Relaxed structures: MgS2

Films of MgS2 with (11-20) faces were cut to different thicknesses. Each has the bulk's composition, and bare surfaces. The in-plane lattice was held at the bulk's, and all atoms relaxed.

The (11-20) surface of MgS2 (R-3m), 3.9 Å film, relaxed in r2SCAN (VASP):
6
Lattice="6.4393 -0.0166 0 -1.621 4.8337 0 0 0 14.9655" pbc="T T F"
S 3.301 1.858 6.312
S 1.517 2.959 6.312
Mg -0.81 2.417 7.148
Mg 3.22 -0.008 7.817
S 5.547 0.534 8.653
S -0.729 4.283 8.653

The (11-20) surface of MgS2 (R-3m), 5.9 Å film, relaxed in r2SCAN (VASP):
9
Lattice="6.4393 -0.0166 0 -1.621 4.8337 0 0 0 16.9309" pbc="T T F"
S 3.194 1.704 6.478
S 1.624 3.113 6.478
Mg -0.81 2.417 6.76
Mg 3.22 -0.008 8.465
S 5.615 0.609 8.465
S -0.796 4.208 8.465
Mg -0.81 2.417 10.171
S 3.194 1.704 10.453
S 1.624 3.113 10.453

The (11-20) surface of MgS2 (R-3m), 7.9 Å film, relaxed in r2SCAN (VASP):
12
Lattice="6.4393 -0.0166 0 -1.621 4.8337 0 0 0 18.8964" pbc="T T F"
S 3.209 1.721 6.402
S 1.61 3.096 6.402
Mg -0.81 2.417 6.88
Mg 3.22 -0.008 8.25
S 5.642 0.646 8.6
S -0.824 4.171 8.6
S 3.207 1.746 10.297
S 1.612 3.071 10.297
Mg -0.81 2.417 10.646
Mg 3.22 -0.008 12.017
S 5.64 0.67 12.495
S -0.821 4.147 12.495

The (11-20) surface of MgS2 (R-3m), 9.8 Å film, relaxed in r2SCAN (VASP):
15
Lattice="6.4393 -0.0166 0 -1.621 4.8337 0 0 0 20.8618" pbc="T T F"
S 3.197 1.71 6.462
S 1.621 3.107 6.462
Mg -0.81 2.417 6.804
Mg 3.22 -0.008 8.368
S 5.646 0.648 8.522
S -0.827 4.169 8.522
S 3.149 1.672 10.431
Mg -0.81 2.417 10.431
S 1.669 3.145 10.431
S 5.646 0.648 12.339
S -0.827 4.169 12.339
Mg 3.22 -0.008 12.493
Mg -0.81 2.417 14.058
S 3.197 1.71 14.4
S 1.621 3.107 14.4
